Computed properties of LaAlSnO (P63mc)

This crystal was modelled from LaAlGeO (P63mc) by replacing Ge by Sn.

The geometry is from r2SCAN (VASP, 520 eV cutoff) under symmetry constraints. Single-point runs followed with the hybrid HSE06 (VASP). Values from PBEsol (VASP) and the machine-learned potential SevenNet-l3i5 follow a separate relaxation.

Computing times, on virtual CPUs of a shared AMD EPYC server
Method | k-points | One run
r2SCAN (VASP) | 8×8×3 | 5.8 min on 1 CPU
PBEsol (VASP) | 8×8×3 | 3.3 min on 1 CPU
r2SCAN+rVV10 (VASP) | 8×8×3 | 3.7 min on 4 CPUs
HSEsol (VASP) | 4×4×2 | 4.4 min on 16 CPUs
HSE06 (VASP) | 4×4×2 | 6.8 min on 16 CPUs
SevenNet-l3i5 | n/a | under 1 s on 1 CPU
One run is the wall time to compute the 8-atom cell from scratch, at fixed geometry with those k-points, plus any analysis of its bands, orbitals and charges, which differs between methods. Semilocal runs correct the energies, forces and stresses of HSEsol (VASP) and HSE06 (VASP) for a coarse k-mesh, and a single run's time leaves them out.

The HSE06 k-mesh is coarse, which can put its gap about 0.05 eV off.

data_LaAlSnO
_symmetry_space_group_name_H-M 'P63mc'
_symmetry_Int_Tables_number 186
_cell_length_a 4.307
_cell_length_b 4.307
_cell_length_c 11.235
_cell_angle_alpha 90
_cell_angle_beta 90
_cell_angle_gamma 120
loop_
_atom_site_label
_atom_site_fract_x
_atom_site_fract_y
_atom_site_fract_z
O1 0 0 0.0625
Al1 0 0 0.2237
Sn1 0.3333 0.6667 0.3073
La1 0.3333 0.6667 0.0083

La has 3 O at 2.56 Å.

Property | r2SCAN | HSE06 | PBEsol | SevenNet-l3i5
Band gap (eV) | 0.48 | 0.66 | 0.26 | n/a
Formation energy (eV/atom) | −1.765 | n/a | −1.609 | −1.613
Volume per atom (Å³) | 22.56 | n/a | 21.97 | 22.52
Bulk modulus (GPa) | 77 | n/a | 77 | 77
Harmonic-mean electron mass (m_e) | 0.312 | 0.260 | n/a | n/a
Harmonic-mean hole mass (m_e) | 0.26 | 0.23 | n/a | n/a
Shear modulus (GPa) | 49 | n/a | 47 | 26
Debye temperature from elasticity (K) | 346 | n/a | 339 | 256
Highest TO phonon at Γ (cm⁻¹) | n/a | n/a | 618 | 521

In r2SCAN the gap is indirect; the valence edge is mainly Sn p.

At 0 K, PBEsol finds no imaginary vibration at the zone centre.